Relaxed structures: Hf2ZrTi2N5

In Hf2ZrTi2N5, every Zr atom was replaced by Mo or W. Each began in the structure of Hf2ZrTi2N5, and the atoms and the lattice relaxed within its symmetry.

Hf2ZrTi2N5 (Imm2), relaxed in PBE (GPAW):
{"group": "Imm2", "cell": {"a": 3.152, "b": 4.461, "c": 15.742}, "sites": [["Hf", "2a", 0, 0, 0.8], ["Hf", "2a", 0, 0, 0.9994], ["N", "2b", 0, 0.5, 0.202], ["N", "2b", 0, 0.5, 0.4], ["N", "2b", 0, 0.5, 0.6025], ["N", "2b", 0, 0.5, 0.7999], ["N", "2b", 0, 0.5, 0.9954], ["Ti", "2a", 0, 0, 0.2014], ["Ti", "2a", 0, 0, 0.3983], ["Zr", "2a", 0, 0, 0.6012]]}

Hf2MoTi2N5 (Imm2), unstable to distortion according to a learned potential, relaxed in r2SCAN (VASP):
{"group": "Imm2", "cell": {"a": 3.074, "b": 4.406, "c": 15.495}, "sites": [["Hf", "2a", 0, 0, 0.0049], ["Hf", "2a", 0, 0, 0.7992], ["Mo", "2a", 0, 0, 0.5982], ["N", "2b", 0, 0.5, 0.2], ["N", "2b", 0, 0.5, 0.4011], ["N", "2b", 0, 0.5, 0.6066], ["N", "2b", 0, 0.5, 0.7993], ["N", "2b", 0, 0.5, 0.9941], ["Ti", "2a", 0, 0, 0.1986], ["Ti", "2a", 0, 0, 0.398]]}

Hf2WTi2N5 (Imm2), unstable to distortion according to a learned potential, relaxed in r2SCAN (VASP):
{"group": "Imm2", "cell": {"a": 3.071, "b": 4.398, "c": 15.519}, "sites": [["Hf", "2a", 0, 0, 0.0036], ["Hf", "2a", 0, 0, 0.7995], ["N", "2b", 0, 0.5, 0.1988], ["N", "2b", 0, 0.5, 0.4009], ["N", "2b", 0, 0.5, 0.6061], ["N", "2b", 0, 0.5, 0.7991], ["N", "2b", 0, 0.5, 0.9961], ["Ti", "2a", 0, 0, 0.1997], ["Ti", "2a", 0, 0, 0.3968], ["W", "2a", 0, 0, 0.5992]]}

Hf2MoTi2N5 (Imm2), held on the lattice of Hf2ZrTi2N5, relaxed in PBE (GPAW):
{"group": "Imm2", "cell": {"a": 3.152, "b": 4.461, "c": 15.742}, "sites": [["Hf", "2a", 0, 0, 0.0042], ["Hf", "2a", 0, 0, 0.7989], ["Mo", "2a", 0, 0, 0.6003], ["N", "2b", 0, 0.5, 0.1992], ["N", "2b", 0, 0.5, 0.4008], ["N", "2b", 0, 0.5, 0.6058], ["N", "2b", 0, 0.5, 0.7992], ["N", "2b", 0, 0.5, 0.9959], ["Ti", "2a", 0, 0, 0.1976], ["Ti", "2a", 0, 0, 0.3983]]}

Hf2MoTi2N5 (Imm2), held on the lattice of Hf2ZrTi2N5, relaxed in r2SCAN (VASP):
{"group": "Imm2", "cell": {"a": 3.138, "b": 4.44, "c": 15.682}, "sites": [["Hf", "2a", 0, 0, 0.004], ["Hf", "2a", 0, 0, 0.7992], ["Mo", "2a", 0, 0, 0.602], ["N", "2b", 0, 0.5, 0.2016], ["N", "2b", 0, 0.5, 0.4007], ["N", "2b", 0, 0.5, 0.6036], ["N", "2b", 0, 0.5, 0.7987], ["N", "2b", 0, 0.5, 0.9955], ["Ti", "2a", 0, 0, 0.1962], ["Ti", "2a", 0, 0, 0.3985]]}
